Relaxed structures: MgTaCo4Ga2

A uniaxial stress strained MgTaCo4Ga2 along [110]. Positive strain is tensile. Indices refer to the conventional cell of the ordered crystal (P4/mmm). On the cubic axes of the simpler crystal in which Mg and Ta aren't told apart, [110] is of the type <100>. The atoms and the rest of the lattice relaxed, so that the only stress is the imposed one.

MgTaCo4Ga2 (P4/mmm), spin-polarized, relaxed in PBEsol (VASP):
{"group": "P4/mmm", "cell": {"a": 4.139, "c": 5.754}, "sites": [["Co", "4i", 0, 0.5, 0.2538], ["Ga", "1b", 0, 0, 0.5], ["Ga", "1c", 0.5, 0.5, 0], ["Mg", "1a", 0, 0, 0], ["Ta", "1d", 0.5, 0.5, 0.5]]}

MgTaCo4Ga2 (P4/mmm), +0.75% uniaxial strain along [110], spin-polarized, relaxed in r2SCAN (VASP):
{"group": "Cmmm", "cell": {"a": 5.87, "b": 5.929, "c": 5.762}, "sites": [["Co", "8m", 0.25, 0.25, 0.2534], ["Ga", "2b", 0, 0.5, 0], ["Ga", "2d", 0, 0, 0.5], ["Mg", "2a", 0, 0, 0], ["Ta", "2c", 0, 0.5, 0.5]]}

MgTaCo4Ga2 (P4/mmm), +0.75% uniaxial strain along [110], spin-polarized, relaxed in PBEsol (VASP):
{"group": "Cmmm", "cell": {"a": 5.823, "b": 5.897, "c": 5.747}, "sites": [["Co", "8m", 0.25, 0.25, 0.2538], ["Ga", "2b", 0, 0.5, 0], ["Ga", "2d", 0, 0, 0.5], ["Mg", "2a", 0, 0, 0], ["Ta", "2c", 0, 0.5, 0.5]]}

MgTaCo4Ga2 (P4/mmm), +1.5% uniaxial strain along [110], spin-polarized, relaxed in r2SCAN (VASP):
{"group": "Cmmm", "cell": {"a": 5.854, "b": 5.973, "c": 5.746}, "sites": [["Co", "8m", 0.25, 0.25, 0.2533], ["Ga", "2b", 0, 0.5, 0], ["Ga", "2d", 0, 0, 0.5], ["Mg", "2a", 0, 0, 0], ["Ta", "2c", 0, 0.5, 0.5]]}

MgTaCo4Ga2 (P4/mmm), +1.5% uniaxial strain along [110], spin-polarized, relaxed in PBEsol (VASP):
{"group": "Cmmm", "cell": {"a": 5.788, "b": 5.941, "c": 5.743}, "sites": [["Co", "8m", 0.25, 0.25, 0.2538], ["Ga", "2b", 0, 0.5, 0], ["Ga", "2d", 0, 0, 0.5], ["Mg", "2a", 0, 0, 0], ["Ta", "2c", 0, 0.5, 0.5]]}

MgTaCo4Ga2 (P4/mmm), +2.25% uniaxial strain along [110], spin-polarized, relaxed in r2SCAN (VASP):
{"group": "Cmmm", "cell": {"a": 5.836, "b": 6.017, "c": 5.731}, "sites": [["Co", "8m", 0.25, 0.25, 0.2532], ["Ga", "2b", 0, 0.5, 0], ["Ga", "2d", 0, 0, 0.5], ["Mg", "2a", 0, 0, 0], ["Ta", "2c", 0, 0.5, 0.5]]}

MgTaCo4Ga2 (P4/mmm), +2.25% uniaxial strain along [110], spin-polarized, relaxed in PBEsol (VASP):
{"group": "Cmmm", "cell": {"a": 5.744, "b": 5.985, "c": 5.738}, "sites": [["Co", "8m", 0.25, 0.25, 0.2539], ["Ga", "2b", 0, 0.5, 0], ["Ga", "2d", 0, 0, 0.5], ["Mg", "2a", 0, 0, 0], ["Ta", "2c", 0, 0.5, 0.5]]}

MgTaCo4Ga2 (P4/mmm), +2.25% uniaxial strain along [110], other dimensions held, spin-polarized, relaxed in r2SCAN (VASP):
{"group": "Cmmm", "cell": {"a": 5.885, "b": 6.017, "c": 5.778}, "sites": [["Co", "8m", 0.25, 0.25, 0.2543], ["Ga", "2b", 0, 0.5, 0], ["Ga", "2d", 0, 0, 0.5], ["Mg", "2a", 0, 0, 0], ["Ta", "2c", 0, 0.5, 0.5]]}

MgTaCo4Ga2 (P4/mmm), +2.25% uniaxial strain along [110], other dimensions held, spin-polarized, relaxed in PBEsol (VASP):
{"group": "Cmmm", "cell": {"a": 5.853, "b": 5.985, "c": 5.754}, "sites": [["Co", "8m", 0.25, 0.25, 0.2547], ["Ga", "2b", 0, 0.5, 0], ["Ga", "2d", 0, 0, 0.5], ["Mg", "2a", 0, 0, 0], ["Ta", "2c", 0, 0.5, 0.5]]}
